Relaxed structures: Ca2Ni4ZnP3

One point defect at a time was put into Ca2Ni4ZnP3: P vacancy (5-fold site); Ca vacancy; C interstitial. The perfect cell has 30 atoms. Its lattice was held, and the atoms relaxed.

Ca2Ni4ZnP3 (P-4m2), relaxed in r2SCAN:
{"group": "P-4m2", "cell": {"a": 3.948, "c": 9.296}, "sites": [["Ca", "2g", 0, 0.5, 0.7538], ["Ni", "1a", 0, 0, 0], ["Ni", "1b", 0.5, 0.5, 0], ["Ni", "2g", 0, 0.5, 0.3679], ["P", "1d", 0, 0, 0.5], ["P", "2g", 0, 0.5, 0.1286], ["Zn", "1c", 0.5, 0.5, 0.5]]}

Ca2Ni4ZnP3 (P-4m2), relaxed in PBEsol:
{"group": "P-4m2", "cell": {"a": 3.918, "c": 9.262}, "sites": [["Ca", "2g", 0, 0.5, 0.7537], ["Ni", "1a", 0, 0, 0], ["Ni", "1b", 0.5, 0.5, 0], ["Ni", "2g", 0, 0.5, 0.3668], ["P", "1d", 0, 0, 0.5], ["P", "2g", 0, 0.5, 0.1286], ["Zn", "1c", 0.5, 0.5, 0.5]]}

A neutral P vacancy (5-fold site) in Ca2Ni4ZnP3 (P-4m2), 30-atom cell, relaxed in r2SCAN:
29
Lattice="3.9481 3.9481 0 -7.8963 3.9481 0 0 0 9.2961" pbc="T T T"
Ni -3.948 3.948 0.008
Ni -1.974 5.922 0.004
Ni -2.241 2.031 0.122
Ni -0.065 4.229 0.128
Ni -5.655 5.865 0.122
Ni -3.884 7.616 0.128
P 1.974 3.948 1.033
P -1.97 3.934 1.221
P -5.927 3.963 1.221
Ca 0 1.974 2.211
Ca -4.014 2.029 2.343
Ca -3.882 5.867 2.343
Ni 1.974 3.948 3.266
Ni -1.948 3.911 3.472
Ni -5.949 3.985 3.472
Zn -2.145 1.884 4.63
P 0.036 4.043 4.606
Zn -5.751 6.012 4.63
P -3.984 7.802 4.606
P -3.948 3.948 4.687
Zn -1.974 5.922 4.661
Ni 0 1.974 5.305
Ni -3.89 5.903 5.956
Ni -0.058 5.942 5.956
Ca -1.886 3.855 7.011
Ca -6.01 4.041 7.011
Ca 1.974 3.948 7.11
P -4.012 2.05 8.093
P -3.885 5.846 8.093

A neutral P vacancy (5-fold site) in Ca2Ni4ZnP3 (P-4m2), 30-atom cell, relaxed in PBEsol:
29
Lattice="3.9178 3.9178 0 -7.8357 3.9178 0 0 0 9.2624" pbc="T T T"
Ni -3.918 3.918 0.016
Ni -1.959 5.877 0.014
Ni -2.166 2.003 0.1
Ni -0.051 4.141 0.107
Ni -5.67 5.833 0.1
Ni -3.867 7.613 0.107
P 1.959 3.918 1.058
P -5.877 3.929 1.216
P -1.958 3.906 1.216
Ca 0 1.959 2.231
Ca -3.973 2 2.319
Ca -3.863 5.836 2.319
Ni 1.959 3.918 3.268
Ni -5.895 3.949 3.437
Ni -1.94 3.887 3.437
Zn -2.121 1.886 4.611
P 0.027 4.006 4.592
Zn -5.715 5.949 4.611
Zn -1.959 5.877 4.637
P -3.945 7.748 4.592
P -3.918 3.918 4.665
Ni 0 1.959 5.358
Ni -3.86 5.857 5.941
Ni -0.058 5.897 5.941
Ca -1.879 3.834 6.985
Ca -5.956 4.001 6.985
Ca 1.959 3.918 7.061
P -3.969 2.024 8.077
P -3.867 5.812 8.077

A neutral Ca vacancy in Ca2Ni4ZnP3 (P-4m2), 30-atom cell, relaxed in r2SCAN:
29
Lattice="3.9481 3.9481 0 -7.8963 3.9481 0 0 0 9.2961" pbc="T T T"
Ni 0 0.001 0.035
Ni -3.948 3.948 -0.001
Ni 0 3.947 0.035
Ni -1.954 1.981 0.059
Ni 1.954 1.967 0.059
P -5.913 3.929 1.206
P 1.974 3.948 1.174
P -1.983 3.967 1.206
Ca -3.952 5.931 2.318
Ca 0.004 5.914 2.318
Ni 1.974 3.948 3.347
Ni -5.931 3.947 3.414
Ni -1.965 3.949 3.414
P -0.017 0.033 4.627
Zn -1.821 1.951 4.575
Zn 1.821 1.998 4.575
P -3.948 3.948 4.639
P 0.017 3.915 4.627
Zn -1.974 5.922 4.673
Ni -3.875 1.966 5.816
Ni -4.022 5.93 5.816
Ni 0 1.974 5.995
Ca -5.925 3.942 6.989
Ca 1.974 3.948 7.019
Ca -1.971 3.954 6.989
P -3.933 1.975 8.091
P -3.963 5.921 8.091
P 0 1.974 8.174
Ni -1.974 5.922 9.278

A neutral Ca vacancy in Ca2Ni4ZnP3 (P-4m2), 30-atom cell, relaxed in PBEsol:
29
Lattice="3.9178 3.9178 0 -7.8357 3.9178 0 0 0 9.2624" pbc="T T T"
Ni 0.001 3.922 0.031
Ni -3.919 7.832 0.031
Ni -1.947 1.966 0.051
Ni 1.947 1.952 0.051
P -5.872 3.902 1.2
P -1.963 3.934 1.2
P 1.959 3.918 1.175
Ca -3.92 5.881 2.309
Ca 0.003 5.872 2.309
Ni 1.959 3.918 3.336
Ni -5.888 3.914 3.391
Ni -1.948 3.922 3.391
P -0.015 0.03 4.61
Zn -1.824 1.94 4.566
Zn 1.824 1.977 4.566
P -3.918 3.918 4.623
P 0.015 3.888 4.61
Zn -1.959 5.877 4.659
Ni -3.849 1.952 5.813
Ni -3.986 5.884 5.813
Ni 0 1.959 5.972
Ca -5.881 3.912 6.964
Ca -1.955 3.924 6.964
Ca 1.959 3.918 6.99
P -3.904 1.96 8.061
P 0 1.959 8.143
P -3.932 5.876 8.061
Ni -1.959 5.877 9.243
Ni -3.918 3.918 9.261

A neutral C interstitial in Ca2Ni4ZnP3 (P-4m2), 30-atom cell, relaxed in r2SCAN:
31
Lattice="3.9481 3.9481 0 -7.8963 3.9481 0 0 0 9.2961" pbc="T T T"
Ni -3.992 3.927 0.01
Ni -2.018 5.901 0.01
Ni -2.13 1.952 0.13
Ni -0.046 4.052 0.128
Ni -5.854 5.902 0.13
Ni -3.99 7.75 0.128
P -5.949 3.907 1.234
P -2.035 3.948 1.234
P 1.93 3.927 1.272
Ca -0.044 1.953 2.304
Ca -3.95 5.852 2.283
Ca -0.086 5.951 2.283
Ni -5.967 3.913 3.438
Ni -2.017 3.942 3.438
Ni 1.93 3.927 3.473
P -0.061 4.105 4.527
P -3.975 7.698 4.527
Zn -2.244 1.97 4.621
Zn -5.74 5.884 4.621
P -3.992 3.927 4.697
Zn -2.018 5.901 4.653
Ni -0.044 1.953 5.216
Ni -3.892 5.879 5.977
Ni -0.143 5.924 5.977
C -0.044 1.953 6.959
Ca -1.921 3.82 7.022
Ca 1.93 3.927 6.986
Ca -6.063 4.034 7.022
P -3.971 5.866 8.128
P -0.065 5.937 8.128
P -0.044 1.953 8.609

A neutral C interstitial in Ca2Ni4ZnP3 (P-4m2), 30-atom cell, relaxed in PBEsol:
31
Lattice="3.9178 3.9178 0 -7.8357 3.9178 0 0 0 9.2624" pbc="T T T"
Ni -3.961 3.897 0.013
Ni -2.002 5.856 0.015
Ni -2.117 1.941 0.128
Ni -0.048 4.022 0.126
Ni -5.806 5.853 0.128
Ni -3.956 7.69 0.126
P -5.901 3.875 1.231
P -2.021 3.919 1.231
P 1.916 3.897 1.267
Ca -0.043 1.938 2.297
Ca -3.92 5.809 2.277
Ca -0.085 5.903 2.277
Ni -5.916 3.887 3.415
Ni -2.007 3.907 3.415
Ni 1.916 3.897 3.451
P -0.064 4.074 4.511
P -3.941 7.638 4.511
Zn -2.231 1.954 4.609
Zn -5.692 5.84 4.609
Zn -2.002 5.856 4.628
P -3.961 3.897 4.68
Ni -0.043 1.938 5.191
Ni -3.856 5.833 5.963
Ni -0.149 5.879 5.963
C -0.043 1.938 6.93
Ca -1.906 3.789 6.997
Ca 1.916 3.897 6.962
Ca -6.016 4.005 6.997
P -3.937 5.819 8.1
P -0.068 5.893 8.1
P -0.043 1.938 8.585
